Relaxed structures: AlBAsSb

Biaxial strain was applied to AlBAsSb in the (001) plane. Positive strain is tensile. Indices refer to the conventional cell of the ordered crystal (Pmm2). On the tetragonal axes of the simpler crystal in which As and Sb aren't told apart, (001) is of the type {001}. The atoms and the rest of the lattice relaxed, so that the only stress is the imposed one.

AlBAsSb (Pmm2), relaxed in r2SCAN (VASP):
{"group": "Pmm2", "cell": {"a": 3.81, "b": 3.859, "c": 5.668}, "sites": [["Al", "1d", 0.5, 0.5, 0.4784], ["As", "1c", 0.5, 0, 0.2177], ["B", "1a", 0, 0, 0.0151], ["Sb", "1b", 0, 0.5, 0.7887]]}

AlBAsSb (Pmm2), relaxed in SCAN (VASP):
{"group": "Pmm2", "cell": {"a": 3.794, "b": 3.856, "c": 5.658}, "sites": [["Al", "1d", 0.5, 0.5, 0.4781], ["As", "1c", 0.5, 0, 0.2171], ["B", "1a", 0, 0, 0.0156], ["Sb", "1b", 0, 0.5, 0.7892]]}

AlBAsSb (Pmm2), -1% biaxial strain in the (001) plane, relaxed in r2SCAN (VASP):
{"group": "Pmm2", "cell": {"a": 3.772, "b": 3.82, "c": 5.705}, "sites": [["Al", "1d", 0.5, 0.5, 0.4784], ["As", "1c", 0.5, 0, 0.2171], ["B", "1a", 0, 0, 0.0155], ["Sb", "1b", 0, 0.5, 0.789]]}

AlBAsSb (Pmm2), -1% biaxial strain in the (001) plane, relaxed in PBEsol (VASP):
{"group": "Pmm2", "cell": {"a": 3.742, "b": 3.808, "c": 5.712}, "sites": [["Al", "1d", 0.5, 0.5, 0.4777], ["As", "1c", 0.5, 0, 0.2145], ["B", "1a", 0, 0, 0.0161], ["Sb", "1b", 0, 0.5, 0.7916]]}

AlBAsSb (Pmm2), -0.5% biaxial strain in the (001) plane, relaxed in r2SCAN (VASP):
{"group": "Pmm2", "cell": {"a": 3.791, "b": 3.84, "c": 5.687}, "sites": [["Al", "1d", 0.5, 0.5, 0.4784], ["As", "1c", 0.5, 0, 0.2174], ["B", "1a", 0, 0, 0.0153], ["Sb", "1b", 0, 0.5, 0.7889]]}

AlBAsSb (Pmm2), -0.5% biaxial strain in the (001) plane, relaxed in PBEsol (VASP):
{"group": "Pmm2", "cell": {"a": 3.761, "b": 3.827, "c": 5.691}, "sites": [["Al", "1d", 0.5, 0.5, 0.4778], ["As", "1c", 0.5, 0, 0.2148], ["B", "1a", 0, 0, 0.0159], ["Sb", "1b", 0, 0.5, 0.7915]]}

AlBAsSb (Pmm2), +0.5% biaxial strain in the (001) plane, relaxed in r2SCAN (VASP):
{"group": "Pmm2", "cell": {"a": 3.829, "b": 3.878, "c": 5.649}, "sites": [["Al", "1d", 0.5, 0.5, 0.4784], ["As", "1c", 0.5, 0, 0.218], ["B", "1a", 0, 0, 0.0149], ["Sb", "1b", 0, 0.5, 0.7886]]}

AlBAsSb (Pmm2), +0.5% biaxial strain in the (001) plane, relaxed in PBEsol (VASP):
{"group": "Pmm2", "cell": {"a": 3.799, "b": 3.866, "c": 5.65}, "sites": [["Al", "1d", 0.5, 0.5, 0.4779], ["As", "1c", 0.5, 0, 0.2153], ["B", "1a", 0, 0, 0.0156], ["Sb", "1b", 0, 0.5, 0.7912]]}

AlBAsSb (Pmm2), +1% biaxial strain in the (001) plane, relaxed in r2SCAN (VASP):
{"group": "Pmm2", "cell": {"a": 3.848, "b": 3.898, "c": 5.631}, "sites": [["Al", "1d", 0.5, 0.5, 0.4784], ["As", "1c", 0.5, 0, 0.2184], ["B", "1a", 0, 0, 0.0148], ["Sb", "1b", 0, 0.5, 0.7884]]}

AlBAsSb (Pmm2), +1% biaxial strain in the (001) plane, relaxed in PBEsol (VASP):
{"group": "Pmm2", "cell": {"a": 3.818, "b": 3.885, "c": 5.629}, "sites": [["Al", "1d", 0.5, 0.5, 0.4779], ["As", "1c", 0.5, 0, 0.2156], ["B", "1a", 0, 0, 0.0154], ["Sb", "1b", 0, 0.5, 0.7911]]}

AlBAsSb (Pmm2), +1% biaxial strain in the (001) plane, relaxed in SCAN (VASP):
{"group": "Pmm2", "cell": {"a": 3.833, "b": 3.894, "c": 5.62}, "sites": [["Al", "1d", 0.5, 0.5, 0.4782], ["As", "1c", 0.5, 0, 0.2177], ["B", "1a", 0, 0, 0.0152], ["Sb", "1b", 0, 0.5, 0.7889]]}

AlBAsSb (Pmm2), +1% biaxial strain in the (001) plane, other dimensions held, relaxed in r2SCAN (VASP):
{"group": "Pmm2", "cell": {"a": 3.848, "b": 3.898, "c": 5.668}, "sites": [["Al", "1d", 0.5, 0.5, 0.4786], ["As", "1c", 0.5, 0, 0.2183], ["B", "1a", 0, 0, 0.0147], ["Sb", "1b", 0, 0.5, 0.7884]]}

AlBAsSb (Pmm2), +1% biaxial strain in the (001) plane, other dimensions held, relaxed in PBEsol (VASP):
{"group": "Pmm2", "cell": {"a": 3.818, "b": 3.885, "c": 5.67}, "sites": [["Al", "1d", 0.5, 0.5, 0.478], ["As", "1c", 0.5, 0, 0.2156], ["B", "1a", 0, 0, 0.0153], ["Sb", "1b", 0, 0.5, 0.7911]]}
